Relaxed structures: GaAs

Films of GaAs with (10-10) faces were cut to different thicknesses. Each has the bulk's composition, and bare surfaces. The in-plane lattice was held at the bulk's, and all atoms relaxed.

The (10-10) surface of GaAs (P63mc), 7.0 Å film, relaxed in PBE:
8
Lattice="4.0498 0 0 0 6.6722 0 0 0 17.6763" pbc="T T F"
As 2.025 4.142 6.22
Ga 2.025 6.394 7.047
Ga 0 3.531 7.545
As 0 0.959 7.693
As 0 4.295 9.984
Ga 0 0.195 10.132
Ga 2.025 3.058 10.629
As 2.025 0.806 11.456

The (10-10) surface of GaAs (P63mc), 10.5 Å film, relaxed in PBE:
12
Lattice="4.0498 0 0 0 6.6722 0 0 0 21.1835" pbc="T T F"
As 2.025 4.104 6.232
Ga 2.025 6.358 7.031
Ga 0 3.505 7.564
As 0 0.936 7.671
As 0 4.234 9.967
Ga 0 0.066 10.051
Ga 2.025 3.402 11.132
As 2.025 0.898 11.217
As 2.025 4.272 13.512
Ga 2.025 0.169 13.62
Ga 0 3.022 14.153
As 0 0.768 14.951

The (10-10) surface of GaAs (P63mc), 14.0 Å film, relaxed in PBE:
16
Lattice="4.0498 0 0 0 6.6722 0 0 0 24.6907" pbc="T T F"
As 2.025 4.086 6.237
Ga 2.025 6.342 7.027
Ga 0 3.495 7.573
As 0 0.922 7.665
Ga 0 0.038 10.037
As 0 4.212 9.977
As 2.025 0.892 11.194
Ga 2.025 3.392 11.151
Ga 2.025 0.056 13.54
As 2.025 4.228 13.497
As 0 0.875 14.714
Ga 0 3.374 14.653
As 0 4.259 17.026
Ga 0 0.159 17.118
Ga 2.025 3.006 17.664
As 2.025 0.75 18.454

The (10-10) surface of GaAs (P63mc), 17.5 Å film, relaxed in PBE:
20
Lattice="4.0498 0 0 0 6.6722 0 0 0 28.1979" pbc="T T F"
As 2.025 4.076 6.239
Ga 2.025 6.332 7.027
Ga 0 3.487 7.576
As 0 0.914 7.664
Ga 0 0.028 10.035
As 0 4.202 9.98
As 2.025 0.885 11.189
Ga 2.025 3.388 11.158
Ga 2.025 0.033 13.526
As 2.025 4.211 13.506
As 0 0.875 14.692
Ga 0 3.37 14.671
Ga 0 0.052 17.04
As 0 4.222 17.008
As 2.025 0.866 18.218
Ga 2.025 3.364 18.163
As 2.025 4.25 20.534
Ga 2.025 0.15 20.622
Ga 0 2.996 21.171
As 0 0.74 21.959
